TiGe2Se6 (C2)

TiGe2Se6 was modelled from SiO2 (P3221) by replacing Si by Ge, then replacing 33.3% of the Ge by Ti in an ordered pattern, then replacing O by Se.

How was it computed?
The geometry is from PBEsol (VASP, 520 eV cutoff) under symmetry constraints. Single-point runs followed with the hybrid HSE03 (VASP). Values from the machine-learned potential SevenNet-l3i5 follow a separate relaxation.

Computing times, on virtual CPUs of a shared server
Method | k-points | One run
PBEsol (VASP) | 5×5×4 | not given
r2SCAN (GPAW) | 5×5×4 | 17 min on 8 CPUs
HSE03 (VASP) | 3×3×2 | not given
SevenNet-l3i5 | n/a | under 1 s on 1 CPU
One run is the wall time to compute the 9-atom cell from scratch, at fixed geometry with those k-points, plus any analysis of its bands, orbitals and charges, which differs between methods.

The HSE03 k-mesh misses a band edge, which was reached by a step of 0.24 eV along the PBEsol bands. In PBEsol, the conduction edge lies off the points of symmetry and was only roughly located, which at times puts the electron mass 10% or more off.

Where are the atoms?
The crystal is monoclinic (C2). Its primitive cell in POSCAR format:
TiGe2Se6
1.0
6.4813 0.0695 0.2562
-2.7184 5.2081 0
0.148 0.0773 7.1167
Se Ti Ge
6 1 2
Direct
0.0638 0.7166 0.5944
0.5624 0.9546 0.9723
0.2919 0.302 0.2629
0.4376 0.3922 0.6944
0.9362 0.6529 0.0722
0.7081 0.0101 0.4037
0 0.439 0.3333
0.5481 0.5403 0.0017
0.4519 0.9922 0.6649

What does the calculation predict?
Property | Method and value
Band gap (eV) | PBEsol gives 0.61, HSE03 gives 1.21
Formation energy (eV/atom) | PBEsol gives −0.347, SevenNet-l3i5 gives −0.414
Volume per atom (Å³) | PBEsol gives 26.81, SevenNet-l3i5 gives 29.58
Bulk modulus (GPa) | SevenNet-l3i5 gives 17
Harmonic-mean electron mass (m_e) | PBEsol gives 1.415

In PBEsol the gap is indirect; the valence edge is mainly Se p; the conduction edge is mainly Ti d and Se p.

What is known of its stability?
At 0 K, SevenNet-l3i5 finds no imaginary vibration in a supercell of 72 atoms.